Monoclinic SnPb3Se2Te2 from first principles

This crystal was built from SnGe3Se2Te2 (C2/m; itself made from GeTe by substitution) by replacing Ge by Pb.

How was it computed?
We optimised the atoms and lattice with plane-wave PBEsol in VASP, keeping the symmetry. We then ran LAK (VASP) on the result. For comparison we relaxed it with the machine-learned potential MACE-MPA-0.

Computing times, on virtual CPUs of a shared server
Method | k-points | One run
PBEsol (VASP) | 10×10×6 | 3.4 min on 12 CPUs
LAK (VASP) | 10×10×6 | 7.6 min on 6 CPUs
MACE-MPA-0 | n/a | under 1 s on 1 CPU
One run is the wall time to compute the 8-atom cell from scratch, at fixed geometry with those k-points, plus any analysis of its bands, orbitals and charges, which differs between methods.

Spin-orbit coupling is left out of the properties listed below, though the crystal holds Pb and Te.

Where are the atoms?
The crystal is monoclinic (C2/m). Its primitive cell in extended XYZ format, in Å:
8
Lattice="7.3194 -2.2035 0.016 7.3194 2.2035 0.016 -1.3144 0 7.4988" pbc="T T T"
Pb 0 0 0
Pb 10.734 0 1.734
Pb 2.59 0 5.796
Se 7.891 0 6.511
Se 5.433 0 1.02
Sn 6.662 0 3.765
Te 1.391 0 2.864
Te 11.934 0 4.667

Sn has 2 Se at 3.01 and 4 Te at 3.14 Å.

What does the calculation predict?
Method | Band gap (eV) | Formation energy (eV/atom) | Volume per atom (Å³) | Bulk modulus (GPa)
PBEsol | 0.15 | −0.422 | 30.25 | n/a
MACE-MPA-0 | n/a | −0.460 | 32.16 | 40
LAK | 0.61 | n/a | n/a | n/a

The PBEsol gap is so narrow that the bands may be crossed or inverted.

What is known of its stability?
At 0 K, MACE-MPA-0 finds it unstable, with imaginary vibration at the zone centre (down to 28i cm⁻¹).